Relaxed structures: HCoOCl

The amount of Fe in HCoOCl was varied, by putting it in place of one Co atom in cells of 72, 32 and 16 atoms. In each cell the atoms and the lattice relaxed.

HCoOCl (P63mc), spin-polarized, relaxed in r2SCAN (our DFT code):
{"group": "P6_3mc", "cell": {"a": 3.36, "c": 10.255}, "sites": [["Cl", "2b", "1/3", "2/3", 0.3487], ["Co", "2b", "1/3", "2/3", 0.0011], ["H", "2a", 0, 0, 0.1715], ["O", "2a", 0, 0, 0.077]]}

HCoOCl (P63mc), spin-polarized, relaxed in PBEsol+U (VASP):
{"group": "P6_3mc", "cell": {"a": 3.266, "c": 10.459}, "sites": [["Cl", "2b", "1/3", "2/3", 0.3498], ["Co", "2b", "1/3", "2/3", 0.9967], ["H", "2a", 0, 0, 0.1729], ["O", "2a", 0, 0, 0.0788]]}

HCoOCl (P63mc), spin-polarized, relaxed in r2SCAN+rVV10 (our DFT code):
{"group": "P6_3mc", "cell": {"a": 3.347, "c": 10.065}, "sites": [["Cl", "2b", "1/3", "2/3", 0.3453], ["Co", "2b", "1/3", "2/3", 0.0015], ["H", "2a", 0, 0, 0.174], ["O", "2a", 0, 0, 0.0775]]}

Fe substituting for Co in HCoOCl (P63mc), 5.56% Fe, spin-polarized, relaxed in r2SCAN (our DFT code):
{"group": "P3m1", "cell": {"a": 10.083, "c": 10.273}, "sites": [["Cl", "1a", 0, 0, 0.3493], ["Cl", "1b", "1/3", "2/3", 0.3489], ["Cl", "1c", "2/3", "1/3", 0.3487], ["Cl", "3d", 0.1112, 0.2225, 0.848], ["Cl", "3d", 0.1114, 0.5557, 0.8487], ["Cl", "3d", 0.4442, 0.2221, 0.8488], ["Cl", "6e", 0.0001, 0.3334, 0.3489], ["Co", "1b", "1/3", "2/3", 0.0015], ["Co", "1c", "2/3", "1/3", 0.0012], ["Co", "3d", 0.1111, 0.5556, 0.501], ["Co", "3d", 0.1111, 0.2222, 0.5011], ["Co", "3d", 0.4446, 0.2223, 0.5009], ["Co", "6e", 0.0001, 0.3337, 0.0007], ["Fe", "1a", 0, 0, 0.0011], ["H", "3d", 0.222, 0.444, 0.1712], ["H", "3d", 0.2224, 0.4448, 0.6712], ["H", "3d", 0.2229, 0.1114, 0.6712], ["H", "3d", 0.2259, 0.1129, 0.1729], ["H", "3d", 0.5555, 0.111, 0.1711], ["H", "3d", 0.5557, 0.1113, 0.6712], ["O", "3d", 0.2222, 0.4444, 0.0769], ["O", "3d", 0.2222, 0.4445, 0.5768], ["O", "3d", 0.2224, 0.1112, 0.5768], ["O", "3d", 0.2236, 0.1118, 0.0786], ["O", "3d", 0.5556, 0.1112, 0.5768], ["O", "3d", 0.5556, 0.1112, 0.0767]]}

Fe substituting for Co in HCoOCl (P63mc), 5.56% Fe, spin-polarized, relaxed in PBEsol (our DFT code):
{"group": "P3m1", "cell": {"a": 9.783, "c": 10.448}, "sites": [["Cl", "1a", 0, 0, 0.3528], ["Cl", "1b", "1/3", "2/3", 0.348], ["Cl", "1c", "2/3", "1/3", 0.3517], ["Cl", "3d", 0.1097, 0.5549, 0.8526], ["Cl", "3d", 0.1098, 0.2196, 0.851], ["Cl", "3d", 0.4444, 0.2222, 0.8477], ["Cl", "6e", 0.0001, 0.3331, 0.3505], ["Co", "1b", "1/3", "2/3", 0.0058], ["Co", "1c", "2/3", "1/3", 0.9951], ["Co", "3d", 0.1116, 0.2233, 0.4975], ["Co", "3d", 0.1128, 0.5564, 0.4947], ["Co", "3d", 0.4444, 0.2222, 0.4971], ["Co", "6e", 0.3363, 0.01, 0.9928], ["Fe", "1a", 0, 0, 0.0023], ["H", "3d", 0.2158, 0.4317, 0.1667], ["H", "3d", 0.2212, 0.1106, 0.6726], ["H", "3d", 0.224, 0.112, 0.1802], ["H", "3d", 0.2243, 0.4487, 0.6726], ["H", "3d", 0.5525, 0.105, 0.6715], ["H", "3d", 0.5563, 0.1126, 0.1734], ["O", "3d", 0.2184, 0.1092, 0.0862], ["O", "3d", 0.2192, 0.4384, 0.0729], ["O", "3d", 0.2222, 0.1111, 0.5786], ["O", "3d", 0.2228, 0.4456, 0.5786], ["O", "3d", 0.5547, 0.1094, 0.5775], ["O", "3d", 0.5557, 0.1115, 0.0794]]}

Fe substituting for Co in HCoOCl (P63mc), 5.56% Fe, spin-polarized, relaxed in r2SCAN+rVV10 (our DFT code):
{"group": "P3m1", "cell": {"a": 10.044, "c": 10.082}, "sites": [["Cl", "1a", 0, 0, 0.3459], ["Cl", "1b", "1/3", "2/3", 0.3451], ["Cl", "1c", "2/3", "1/3", 0.3453], ["Cl", "3d", 0.1112, 0.2225, 0.8447], ["Cl", "3d", 0.1113, 0.5556, 0.8453], ["Cl", "3d", 0.4443, 0.2221, 0.8454], ["Cl", "6e", 0, 0.3334, 0.3455], ["Co", "1b", "1/3", "2/3", 0.0019], ["Co", "1c", "2/3", "1/3", 0.0016], ["Co", "3d", 0.1111, 0.2223, 0.5014], ["Co", "3d", 0.1111, 0.5556, 0.5012], ["Co", "3d", 0.4446, 0.2223, 0.5013], ["Co", "6e", 0.0001, 0.3337, 0.0011], ["Fe", "1a", 0, 0, 0.0014], ["H", "3d", 0.2221, 0.4442, 0.1738], ["H", "3d", 0.2226, 0.4452, 0.6736], ["H", "3d", 0.223, 0.1115, 0.6736], ["H", "3d", 0.226, 0.113, 0.1754], ["H", "3d", 0.5555, 0.111, 0.1736], ["H", "3d", 0.5555, 0.111, 0.6736], ["O", "3d", 0.2222, 0.4445, 0.0775], ["O", "3d", 0.2223, 0.4447, 0.5773], ["O", "3d", 0.2225, 0.1112, 0.5774], ["O", "3d", 0.2236, 0.1118, 0.0792], ["O", "3d", 0.5555, 0.1111, 0.5773], ["O", "3d", 0.5556, 0.1112, 0.0773]]}

Fe substituting for Co in HCoOCl (P63mc), 12.5% Fe, spin-polarized, relaxed in PBEsol (our DFT code):
{"group": "P3m1", "cell": {"a": 6.512, "c": 10.498}, "sites": [["Cl", "1a", 0, 0, 0.351], ["Cl", "1c", "2/3", "1/3", 0.8472], ["Cl", "3d", 0.1651, 0.3303, 0.8522], ["Cl", "3d", 0.5, 0, 0.3507], ["Co", "1c", "2/3", "1/3", 0.4963], ["Co", "3d", 0.1669, 0.3337, 0.4955], ["Co", "3d", 0.5065, 0.0131, 0.9919], ["Fe", "1a", 0, 0, 0.004], ["H", "1b", "1/3", "2/3", 0.1622], ["H", "1b", "1/3", "2/3", 0.6718], ["H", "3d", 0.3299, 0.1649, 0.6712], ["H", "3d", 0.3395, 0.1698, 0.1781], ["O", "1b", "1/3", "2/3", 0.0687], ["O", "1b", "1/3", "2/3", 0.5783], ["O", "3d", 0.3312, 0.1656, 0.0846], ["O", "3d", 0.3327, 0.1664, 0.5778]]}

Fe substituting for Co in HCoOCl (P63mc), 12.5% Fe, spin-polarized, relaxed in r2SCAN+rVV10 (our DFT code):
{"group": "P3m1", "cell": {"a": 6.695, "c": 10.11}, "sites": [["Cl", "1a", 0, 0, 0.3464], ["Cl", "1c", "2/3", "1/3", 0.8461], ["Cl", "3d", 0.0002, 0.5001, 0.346], ["Cl", "3d", 0.167, 0.3341, 0.8447], ["Co", "1c", "2/3", "1/3", 0.5008], ["Co", "3d", 0.0004, 0.5002, 0.0008], ["Co", "3d", 0.1666, 0.3333, 0.5013], ["Fe", "1a", 0, 0, 0.9992], ["H", "1b", "1/3", "2/3", 0.1735], ["H", "1b", "1/3", "2/3", 0.6733], ["H", "3d", 0.3347, 0.1673, 0.6734], ["H", "3d", 0.3366, 0.1683, 0.1748], ["O", "1b", "1/3", "2/3", 0.0775], ["O", "1b", "1/3", "2/3", 0.5774], ["O", "3d", 0.3336, 0.1668, 0.5774], ["O", "3d", 0.3342, 0.1671, 0.0788]]}

Fe substituting for Co in HCoOCl (P63mc), 25% Fe, spin-polarized, relaxed in r2SCAN (our DFT code):
16
Lattice="3.3592 0 0 -1.6796 2.9091 0 0 0 20.6809" pbc="T T T"
O 0 0 0.838
H 0 0 1.806
Cl 0 1.939 3.641
Co 1.68 0.97 5.198
O 0 0 5.984
H 0 0 6.953
Cl 1.68 0.97 8.79
Co 0 1.939 10.347
O 0 0 11.132
H 0 0 12.101
Cl 0 1.939 13.938
Co 1.68 0.97 15.494
O 0 0 16.28
H 0 0 17.249
Cl 1.68 0.97 19.092
Fe 0 1.939 20.664

Fe substituting for Co in HCoOCl (P63mc), 25% Fe, spin-polarized, relaxed in PBEsol (our DFT code):
16
Lattice="3.2766 0 0 -1.6383 2.8377 0 0 0 20.8378" pbc="T T T"
Fe 0 1.892 0.01
O 0 0 0.915
H 0 0 1.9
Cl 0 1.892 3.674
Co 1.638 0.946 5.212
O 0 0 6.041
H 0 0 7.024
Cl 1.638 0.946 8.838
Co 0 1.892 10.365
O 0 0 11.202
H 0 0 12.185
Cl 0 1.892 14.015
Co 1.638 0.946 15.521
O 0 0 16.388
H 0 0 17.367
Cl 1.638 0.946 19.299

Fe substituting for Co in HCoOCl (P63mc), 25% Fe, spin-polarized, relaxed in r2SCAN+rVV10 (our DFT code):
16
Lattice="3.346 0 0 -1.673 2.8977 0 0 0 20.3024" pbc="T T T"
O 0 0 0.829
H 0 0 1.799
Cl 0 1.932 3.542
Co 1.673 0.966 5.109
O 0 0 5.882
H 0 0 6.853
Cl 1.673 0.966 8.594
Co 0 1.932 10.159
O 0 0 10.934
H 0 0 11.904
Cl 0 1.932 13.649
Co 1.673 0.966 15.213
O 0 0 15.988
H 0 0 16.958
Cl 1.673 0.966 18.708
Fe 0 1.932 20.286
